Relaxed structures: PbTe

In PbTe, one Te atom in 16 was replaced by Sb or Bi. All runs used one cell of 32 atoms, in which the atoms and the lattice relaxed.

Sb substituting for Te in PbTe (Fm-3m), 1 in 16, relaxed in LDA:
{"group": "Im-3m", "cell": {"a": 12.726}, "sites": [["Pb", "8c", 0.25, 0.25, 0.25], ["Pb", "12d", 0, 0.25, 0.5], ["Pb", "12e", 0, 0, 0.2446], ["Sb", "2a", 0, 0, 0], ["Te", "6b", 0, 0, 0.5], ["Te", "24h", 0, 0.2502, 0.2502]]}

Bi substituting for Te in PbTe (Fm-3m), 1 in 16, relaxed in LDA:
{"group": "Im-3m", "cell": {"a": 12.745}, "sites": [["Bi", "2a", 0, 0, 0], ["Pb", "8c", 0.25, 0.25, 0.25], ["Pb", "12d", 0, 0.25, 0.5], ["Pb", "12e", 0, 0, 0.2479], ["Te", "6b", 0, 0, 0.5], ["Te", "24h", 0, 0.2503, 0.2503]]}
